Relaxed structures: Ba2IrAuGe

Films of Ba2IrAuGe with (110) faces were cut to different thicknesses. Each has the bulk's composition, and bare surfaces. Indices refer to the conventional cell of the ordered crystal (Cmme). On the tetragonal axes of the simpler crystal in which Ba and Ir aren't told apart, (110) is of the type {100}. The in-plane lattice was held at the bulk's, and all atoms relaxed.

The (110) surface of Ba2IrAuGe (P4/nmm), 4.3 Å film, relaxed in PBEsol (GPAW):
10
Lattice="15.8657 0 0 0 4.3456 0 0 0 15.163" pbc="T T F"
Ge 0.199 2.215 5.882
Ba 7.01 2.215 5.988
Ir 15.8 0.041 6.74
Au 9.9 2.215 7.207
Ba 13.18 2.178 7.272
Ba 2.685 0.079 7.891
Au 5.965 0.041 7.956
Ir 0.065 2.215 8.423
Ba 8.855 0.042 9.175
Ge 15.667 0.042 9.281

The (110) surface of Ba2IrAuGe (P4/nmm), 6.5 Å film, relaxed in PBEsol (GPAW):
15
Lattice="15.8657 0 0 0 4.3456 0 0 0 17.326" pbc="T T F"
Ba 13.422 2.223 6.044
Au 10.059 2.223 6.261
Ba 6.837 2.223 6.483
Ge 0.804 2.223 6.635
Ir 15.587 0.05 6.982
Ba 2.594 0.05 8.663
Au 6.602 0.05 8.663
Ba 10.046 0.05 8.663
Ge 13.802 0.05 8.663
Ir 15.224 2.223 8.663
Ir 15.587 0.05 10.344
Ge 0.804 2.223 10.691
Ba 6.837 2.223 10.843
Au 10.059 2.223 11.065
Ba 13.422 2.223 11.282

The (110) surface of Ba2IrAuGe (P4/nmm), 8.7 Å film, relaxed in PBEsol (GPAW):
20
Lattice="15.8657 0 0 0 4.3456 0 0 0 19.489" pbc="T T F"
Ba 6.882 2.231 6.168
Au 10.063 2.231 6.437
Ba 13.42 2.231 6.418
Ge 0.744 2.231 6.62
Ir 15.601 0.059 7.066
Ba 2.799 0.059 8.188
Au 6.32 0.059 8.323
Ba 9.616 0.058 8.772
Ir 15.573 2.231 8.924
Ge 14.221 0.059 9.061
Ge 1.645 2.231 10.428
Ir 0.293 0.058 10.565
Ba 6.25 2.231 10.717
Au 9.545 2.231 11.166
Ba 13.067 2.231 11.301
Ir 0.265 2.231 12.423
Ge 15.122 0.058 12.869
Ba 2.446 0.058 13.071
Au 5.803 0.059 13.052
Ba 8.984 0.058 13.321
